Relaxed structures: Zn7S4Se2Te

One point defect at a time was put into Zn7S4Se2Te: S vacancy (site 3 of 4); Zn vacancy (site 4 of 7). The perfect cell has 42 atoms. Its lattice was held, and the atoms relaxed.

A neutral S vacancy (site 3 of 4) in Zn7S4Se2Te (R3m), 42-atom cell, relaxed in r2SCAN:
41
Lattice="-5.9109 -3.4126 0 0 -6.8253 0 1.9703 1.1375 22.5567" pbc="T T T"
Zn 0.004 -6.679 0.086
Zn -3.885 -6.733 0.179
Zn -2.018 -3.32 0.18
S 0.004 -2.176 0.799
S -3.987 -8.984 0.948
S -1.916 -5.572 0.947
Zn 0.004 -1.723 3.027
Zn -4.227 -8.988 3.349
Zn -1.677 -5.576 3.348
S -2.028 -7.903 3.865
S -3.874 -4.491 3.865
Zn 0.005 -4.834 5.512
Zn -3.947 -4.701 6.21
Zn -1.955 -1.288 6.21
Se -4.046 -7.046 6.854
Se -1.856 -3.633 6.854
Se 0.004 -0.084 6.961
Zn -3.981 -6.967 9.327
Zn -1.92 -3.555 9.327
Zn 0.004 -0.082 9.408
Se -2.001 -5.811 10.244
Se -3.9 -2.398 10.242
Se 0.004 -2.377 10.257
Zn -1.978 -5.751 12.686
Zn -3.923 -2.337 12.683
Zn 0.003 -2.338 12.697
Te 0.005 -4.614 13.835
Te -3.938 -4.603 13.85
Te -1.965 -1.191 13.854
Zn -1.969 -7.948 16.506
Zn -3.936 -4.535 16.501
Zn 0.007 -4.537 16.494
S -3.938 -6.801 17.259
S 0.003 -6.808 17.253
S -1.963 -3.397 17.251
Zn -3.937 -6.752 19.612
Zn -0.004 -6.772 19.602
Zn -1.957 -3.361 19.601
S -3.936 -9.034 20.318
S -1.955 -5.624 20.374
S -0.008 -2.211 20.374

A neutral S vacancy (site 3 of 4) in Zn7S4Se2Te (R3m), 42-atom cell, relaxed in PBEsol:
41
Lattice="-5.8752 -3.392 0 0 -6.7841 0 1.9584 1.1307 22.407" pbc="T T T"
Zn 0.004 -6.64 0.092
Zn -3.86 -6.691 0.183
Zn -2.007 -3.298 0.183
S 0.004 -2.163 0.789
S -3.962 -8.929 0.947
S -1.905 -5.537 0.946
Zn 0.004 -1.706 3.008
Zn -4.205 -8.93 3.33
Zn -1.663 -5.538 3.33
S -2.025 -7.848 3.839
S -3.842 -4.457 3.839
Zn 0.004 -4.809 5.451
Zn -3.924 -4.677 6.165
Zn -1.943 -1.285 6.165
Se -4.033 -7.014 6.797
Se -1.834 -3.622 6.797
Se 0.004 -0.076 6.907
Zn -3.962 -6.928 9.257
Zn -1.904 -3.537 9.256
Zn 0.004 -0.079 9.342
Se -1.994 -5.779 10.172
Se -3.872 -2.387 10.17
Se 0.004 -2.361 10.187
Zn -1.968 -5.718 12.599
Zn -3.897 -2.324 12.596
Zn 0.003 -2.325 12.612
Te 0.005 -4.589 13.747
Te -3.914 -4.576 13.766
Te -1.953 -1.185 13.77
Zn -1.957 -7.898 16.405
Zn -3.912 -4.506 16.399
Zn 0.007 -4.508 16.389
S -3.915 -6.759 17.147
S 0.003 -6.765 17.14
S -1.951 -3.376 17.138
Zn -3.914 -6.71 19.488
Zn -0.003 -6.731 19.477
Zn -1.946 -3.341 19.476
S -3.912 -8.98 20.185
S -1.943 -5.59 20.241
S -0.008 -2.198 20.241

A neutral Zn vacancy (site 4 of 7) in Zn7S4Se2Te (R3m), 42-atom cell, relaxed in r2SCAN:
41
Lattice="-5.9109 -3.4126 0 0 -6.8253 0 1.9703 1.1375 22.5567" pbc="T T T"
Zn -3.941 -6.825 0.057
Zn -1.97 -3.413 0.062
Zn 0 0 0.062
S -3.94 -9.1 0.772
S -1.971 -5.688 0.772
S 0.001 -2.275 0.772
Zn -1.971 -5.688 3.122
Zn -3.941 -2.275 3.122
Zn 0.001 -2.275 3.122
S 0 -4.55 3.834
S -3.941 -4.55 3.834
S -1.97 -1.138 3.834
Zn -1.97 -7.958 6.176
Zn -3.937 -4.552 6.176
Zn -0.004 -4.552 6.176
Se -3.943 -6.827 7.044
Se -1.97 -3.41 7.044
Se 0.003 -0.001 7.044
Zn -3.852 -6.774 9.507
Zn -0.088 -6.774 9.507
Zn -1.97 -3.515 9.507
Se -3.94 -2.275 10.327
Se 0 -2.275 10.327
Se -1.97 -5.688 10.502
Zn -3.941 -2.276 12.742
Zn -0.001 -2.275 12.742
Te -1.971 -7.706 13.826
Te -3.718 -4.679 13.826
Te -0.222 -4.678 13.826
Zn -3.946 -4.547 16.478
Zn 0.005 -4.547 16.479
Zn -1.97 -1.144 16.478
S -3.945 -6.828 17.206
S -1.97 -3.407 17.206
S 0.004 -0.003 17.206
Zn -3.944 -6.827 19.556
Zn -1.97 -3.409 19.556
Zn 0.003 -0.002 19.556
S -1.97 -5.688 20.262
S -3.941 -2.275 20.27
S 0 -2.275 20.27

A neutral Zn vacancy (site 4 of 7) in Zn7S4Se2Te (R3m), 42-atom cell, relaxed in PBEsol:
41
Lattice="-5.8752 -3.392 0 0 -6.7841 0 1.9584 1.1307 22.407" pbc="T T T"
Zn -3.917 -6.784 0.049
Zn -1.959 -3.392 0.056
Zn 0 0 0.056
S -3.917 -9.045 0.763
S -1.96 -5.654 0.764
S 0.001 -2.262 0.763
Zn -1.959 -5.654 3.1
Zn -3.917 -2.261 3.099
Zn 0 -2.262 3.099
S -3.917 -4.522 3.809
S 0 -4.523 3.809
S -1.958 -1.131 3.809
Zn -1.958 -7.912 6.136
Zn -3.914 -4.524 6.136
Zn -0.002 -4.524 6.136
Se -3.916 -6.784 7.009
Se -1.958 -3.392 7.009
Se 0.001 0 7.009
Zn -3.822 -6.729 9.459
Zn -0.093 -6.729 9.459
Zn -1.958 -3.5 9.459
Se -3.916 -2.261 10.266
Se 0.001 -2.261 10.266
Se -1.958 -5.653 10.491
Zn -3.917 -2.262 12.678
Zn 0 -2.261 12.678
Te -1.959 -7.63 13.723
Te -3.67 -4.665 13.723
Te -0.245 -4.664 13.723
Zn -3.921 -4.521 16.355
Zn 0.003 -4.521 16.356
Zn -1.959 -1.135 16.355
S -3.923 -6.788 17.08
S -1.959 -3.386 17.08
S 0.005 -0.004 17.08
Zn -3.921 -6.786 19.416
Zn -1.959 -3.388 19.416
Zn 0.003 -0.002 19.416
S -1.959 -5.654 20.119
S -3.917 -2.262 20.128
S -0.001 -2.262 20.128
